Relaxed structures: Mg5Cd2O7

Biaxial strain was applied to Mg5Cd2O7 in the (001) plane. Positive strain is tensile. Indices refer to the conventional cell of the ordered crystal (C2/m). On the cubic axes of the simpler crystal in which Mg and Cd aren't told apart, (001) is of the type {210}. The atoms and the rest of the lattice relaxed, so that the only stress is the imposed one.

Mg5Cd2O7 (C2/m), -1% biaxial strain in the (001) plane, relaxed in PBEsol:
{"group": "C2/m", "cell": {"a": 9.731, "b": 4.351, "c": 6.949, "beta": 98.23}, "sites": [["Cd", "4i", 0.0744, 0, 0.7081], ["Mg", "2b", 0, 0.5, 0], ["Mg", "4i", 0.1433, 0.5, 0.4227], ["Mg", "4i", 0.2124, 0, 0.1371], ["O", "2a", 0, 0, 0], ["O", "4i", 0.0669, 0.5, 0.7077], ["O", "4i", 0.1622, 0, 0.4154], ["O", "4i", 0.2016, 0.5, 0.1279]]}

Mg5Cd2O7 (C2/m), -2% biaxial strain in the (001) plane, relaxed in PBEsol:
{"group": "C2/m", "cell": {"a": 9.633, "b": 4.307, "c": 7.004, "beta": 98.19}, "sites": [["Cd", "4i", 0.0746, 0, 0.7084], ["Mg", "2b", 0, 0.5, 0], ["Mg", "4i", 0.1434, 0.5, 0.4225], ["Mg", "4i", 0.2123, 0, 0.1371], ["O", "2a", 0, 0, 0], ["O", "4i", 0.067, 0.5, 0.7076], ["O", "4i", 0.1622, 0, 0.4148], ["O", "4i", 0.2017, 0.5, 0.1275]]}

Mg5Cd2O7 (C2/m), -3% biaxial strain in the (001) plane, relaxed in PBEsol:
{"group": "C2/m", "cell": {"a": 9.535, "b": 4.263, "c": 7.06, "beta": 98.08}, "sites": [["Cd", "4i", 0.0747, 0, 0.7086], ["Mg", "2b", 0, 0.5, 0], ["Mg", "4i", 0.1435, 0.5, 0.4221], ["Mg", "4i", 0.2122, 0, 0.137], ["O", "2a", 0, 0, 0], ["O", "4i", 0.0671, 0.5, 0.7076], ["O", "4i", 0.1623, 0, 0.4141], ["O", "4i", 0.2019, 0.5, 0.127]]}

Mg5Cd2O7 (C2/m), -3% biaxial strain in the (001) plane, other dimensions held, relaxed in PBEsol:
{"group": "C2/m", "cell": {"a": 9.535, "b": 4.263, "c": 6.894, "beta": 97.98}, "sites": [["Cd", "4i", 0.0748, 0, 0.7073], ["Mg", "2b", 0, 0.5, 0], ["Mg", "4i", 0.1432, 0.5, 0.4216], ["Mg", "4i", 0.2126, 0, 0.1365], ["O", "2a", 0, 0, 0], ["O", "4i", 0.0671, 0.5, 0.7079], ["O", "4i", 0.1629, 0, 0.4142], ["O", "4i", 0.2015, 0.5, 0.1277]]}
